Monoclinic In3GaAsPSb2 from first principles

This crystal was built from In3GaAs2Sb2 (Cm; itself made from InAs by substitution) by replacing 50% of the As by P in an ordered pattern.

Method
The geometry is from r2SCAN (our DFT code, 500 eV cutoff) under symmetry constraints. Values from the hybrid HSE06 (our DFT code) and PBEsol (our DFT code) follow a separate relaxation.

Computing times, on virtual CPUs of a shared AMD EPYC server
Method | k-points | One run
r2SCAN (our DFT code) | 6×6×4 | 2.3 min on 1 CPU
r2SCAN (VASP) | 6×6×4 | not given
PBEsol (our DFT code) | 6×6×4 | 88 s on 1 CPU
r2SCAN+SOC (our DFT code) | 6×6×4 | 2.3 min on 2 CPUs
HSE06 (our DFT code) | 4×4×2 | 3.2 min on 1 CPU
HISS+SOC (our DFT code) | 4×4×2 | 3.1 min on 8 CPUs
One run is the wall time to compute the 8-atom cell from scratch, at fixed geometry with those k-points, plus any analysis of its bands, orbitals and charges, which differs between methods. Semilocal runs correct the energies, forces and stresses of HSE06 (our DFT code) and HISS+SOC (our DFT code) for a coarse k-mesh, and a single run's time leaves them out.

Spin-orbit coupling is left out of the properties listed below, though the crystal holds Sb. The formation energy's elemental references include orthorhombic P. The HSE06 k-mesh is coarse, which can put its gap about 0.1 eV off.

Structure
data_In3GaAsPSb2
_symmetry_space_group_name_H-M 'Cm'
_symmetry_Int_Tables_number 8
_cell_length_a 14.445
_cell_length_b 4.364
_cell_length_c 7.585
_cell_angle_alpha 90
_cell_angle_beta 99.96
_cell_angle_gamma 90
loop_
_atom_site_label
_atom_site_fract_x
_atom_site_fract_y
_atom_site_fract_z
Ga1 0.4255 0 0.8091
P1 0.2589 0 0.7528
As1 0.7468 0 0.2494
In1 0.699 0 0.5767
In2 0.9319 0 0.3091
In3 0.1937 0 0.0539
Sb1 0.9939 0 0.9818
Sb2 0.5002 0 0.5172

Properties
Property | r2SCAN | HSE06 | PBEsol
Band gap (eV) | 0.00 | 0.18 | 0.00
Formation energy (eV/atom) | −0.290 | −0.273 | −0.132
Volume per atom (Å³) | 29.43 | 29.30 | 29.03
Bulk modulus (GPa) | n/a | n/a | 53

It has no band gap in r2SCAN.

Stability
At 0 K, r2SCAN finds no imaginary vibration at the zone centre.